Computed properties of ScCoF6 (R-3)

ScCoF6 was built from TlCoF6 (R-3) by replacing Tl by Sc.

How was it computed?
We optimised the atoms and lattice with plane-wave r2SCAN in VASP, keeping the symmetry. We then ran PBEsol+SOC (VASP) on the result. For comparison we relaxed it with PBEsol (GPAW) and the machine-learned potential PET-OMat-S.

Computing times, on virtual CPUs of a shared Intel Xeon server
Method | k-points | One run
r2SCAN (VASP) | 9×9×9 | not given
PBEsol (GPAW) | 9×9×9 | 5.9 min on 8 CPUs
PBEsol+SOC (VASP) | 9×9×9 | not given
HSE06 (VASP) | 5×5×5 | not given
PET-OMat-S | n/a | under 1 s on 1 CPU
PBEsol+DMFT (w2dynamics) | 8×8×8 | not given
One run is the wall time to compute the 8-atom cell from scratch, at fixed geometry with those k-points, plus any analysis of its bands, orbitals and charges, which differs between methods. DMFT's k-points and times are for primitive cells, which can have fewer atoms, and one run covers its bands and all the iterations of its loop.

r2SCAN often misses the gap of magnetic compounds like this one. The density of states is a broadened average over interpolated bands, and can be 20% or more from the value at the Fermi level itself. The spins were started parallel, and another order may lie lower. A review of the runs doubts the density of states, as the average over energy may be far from the value at the Fermi level itself, and can even change the other way.

Where are the atoms?
The crystal is trigonal (R-3). Its primitive cell in fractional coordinates:
a, b, c = 5.452, 5.452, 5.452 Å; α, β, γ = 56.57°, 56.57°, 56.57°
F 0.8536 0.259 0.6298
F 0.1464 0.741 0.3702
F 0.259 0.6298 0.8536
F 0.741 0.3702 0.1464
F 0.6298 0.8536 0.259
F 0.3702 0.1464 0.741
Co 0.5 0.5 0.5
Sc 0 0 0

What does the calculation predict?
Formation energy (eV/atom): r2SCAN gives −3.165, PBEsol gives −2.796
Spin moment per atom (μB): r2SCAN gives 0.50, PBEsol gives 0.50, PBEsol+SOC gives 0.50
Volume per atom (Å³): r2SCAN gives 13.19, PBEsol gives 13.75, PET-OMat-S gives 13.36
Bulk modulus (GPa): PET-OMat-S gives 25
Density of states at E_F (states/eV per atom): r2SCAN gives 0.66, PBEsol gives 0.84, PBEsol+SOC gives 0.83

It has no band gap in r2SCAN, and the states at the Fermi level are mainly Co d. Dynamical mean-field theory (PBEsol+DMFT in w2dynamics; U = 8.1 eV and J = 0.88 eV on Co d; a static U of 12 eV on F p) describes the paramagnet at 600 K. Such results depend on U and J. The paramagnet is an insulator, but the Monte Carlo doesn't settle the size of its gap. It has unscreened d moments of up to 3.8 μB.

What is known of its stability?
At 0 K, PET-OMat-S finds no imaginary vibration in a supercell of 64 atoms.